Trigonal Ca3Ni2O6 from first principles

This crystal was modelled from Ca3Co2O6 (R-3c) by replacing Co by Ni.

r2SCAN: meta-GGA DFT (VASP), gave the structure
HSE06: hybrid DFT (VASP), at the r2SCAN geometry
PBEsol: plane-wave DFT (VASP), relaxed for itself

Computing times, on virtual CPUs of a shared AMD EPYC server
Method | k-points | One run
r2SCAN (VASP) | 5×5×5 | not given
PBEsol (VASP) | 5×5×5 | not given
HSE06 (VASP) | 3×3×3 | not given
PBEsol+DMFT (w2dynamics) | 6×6×6 | 27 min on 8 CPUs
One run is the wall time to compute the 22-atom cell from scratch, at fixed geometry with those k-points, plus any analysis of its bands, orbitals and charges, which differs between methods. DMFT's k-points and times are for primitive cells, which can have fewer atoms, and one run covers its bands and all the iterations of its loop.

Bulk Ca3Ni2O6 was computed with parallel spins. At its relaxed geometry under PBEsol, one antiparallel start ends within 15 meV per magnetic atom, so the true order is left open.

data_Ca3Ni2O6
_symmetry_space_group_name_H-M 'R-3c'
_symmetry_Int_Tables_number 167
_cell_length_a 9.027
_cell_length_b 9.027
_cell_length_c 10.519
_cell_angle_alpha 90
_cell_angle_beta 90
_cell_angle_gamma 120
loop_
_atom_site_label
_atom_site_fract_x
_atom_site_fract_y
_atom_site_fract_z
O1 0.1788 0.0302 0.1082
Ca1 0 0.368 0.25
Ni1 0 0 0.25
Ni2 0 0 0

Ca has 8 O at 2.38 to 2.59 Å.

Property | Method and value
Band gap (eV) | r2SCAN gives 1.05, HSE06 gives 2.78, PBEsol gives 0.39
Formation energy (eV/atom) | r2SCAN gives −2.308, PBEsol gives −2.076
Spin moment per atom (μB) | r2SCAN gives 0.18, HSE06 gives 0.18, PBEsol gives 0.18
Volume per atom (Å³) | r2SCAN gives 11.25, PBEsol gives 11.02
Harmonic-mean electron mass (m_e) | r2SCAN gives 2.133

In r2SCAN the valence edge is mainly Ni d and O p; the conduction edge is mainly Ni d and O p. Dynamical mean-field theory (PBEsol+DMFT in w2dynamics; U = 8.9 eV and J = 0.93 eV on Ni d; a static U of 8 eV on O p) describes the paramagnet at 600 K. Such results depend on U and J, and a gap is typically 0.6 eV off. The paramagnet is an insulator, whose states are 55% Ni d just below the gap and 46% just above. It has a gap of about 1.2 eV and unscreened d moments of up to 1.9 μB.

At 0 K, the machine-learned potential MACE-MPA-0 finds no imaginary vibration at the zone centre.